Computed properties of InGa6As4Sb3 (Cm)

The starting structure is that of GaAs (F-43m), with 3/7 of the As replaced by Sb and 1/7 of the Ga replaced by In in one ordered arrangement.

Method
r2SCAN: meta-GGA DFT (VASP), gave the structure
HSE06: hybrid DFT (VASP), at the r2SCAN geometry
PBEsol: plane-wave DFT (VASP), relaxed for itself
PET-OMat-S: machine-learned potential, relaxed for itself

Computing times, on virtual CPUs of a shared Intel Xeon server
Method | k-points | One run
r2SCAN (VASP) | 7×7×2 | 3.4 min on 16 CPUs
PBEsol (VASP) | 7×7×2 | 3.7 min on 6 CPUs
HSE06 (VASP) | 4×4×1 | 25 min on 16 CPUs
PET-OMat-S | n/a | under 1 s on 1 CPU
One run is the wall time to compute the 14-atom cell from scratch, at fixed geometry with those k-points, plus any analysis of its bands, orbitals and charges, which differs between methods.

Spin-orbit coupling is left out of the properties listed below, though the crystal holds Sb.

Structure
The crystal is monoclinic (Cm). Its primitive cell in fractional coordinates:
a, b, c = 7.278, 7.278, 12.557 Å; α, β, γ = 95.35°, 95.35°, 33.46°
Ga 0.9895 0.9895 0.9887
Ga 0.2964 0.2964 0.1531
Ga 0.5646 0.5646 0.2802
Ga 0.8663 0.8663 0.4292
Ga 0.1364 0.1364 0.5693
Ga 0.4351 0.4351 0.7067
As 0.3971 0.3971 0.3272
As 0.9665 0.9665 0.6049
As 0.5215 0.5215 0.8888
As 0.8277 0.8277 0.053
In 0.7096 0.7096 0.8757
Sb 0.6797 0.6797 0.4589
Sb 0.2528 0.2528 0.7458
Sb 0.1068 0.1068 0.1685

In has 2 As at 2.64 and 2 Sb at 2.76 Å.

Properties
Property | Method and value
Band gap (eV) | r2SCAN gives 0.02, HSE06 gives 0.39, PBEsol gives 0.00
Formation energy (eV/atom) | r2SCAN gives −0.318, PBEsol gives −0.188, PET-OMat-S gives −0.211
Volume per atom (Å³) | r2SCAN gives 26.07, PBEsol gives 25.87, PET-OMat-S gives 27.16
Bulk modulus (GPa) | PET-OMat-S gives 50

The r2SCAN gap is so narrow that the bands may be crossed or inverted.

Stability
At 0 K, PET-OMat-S finds no imaginary vibration in a supercell of 56 atoms.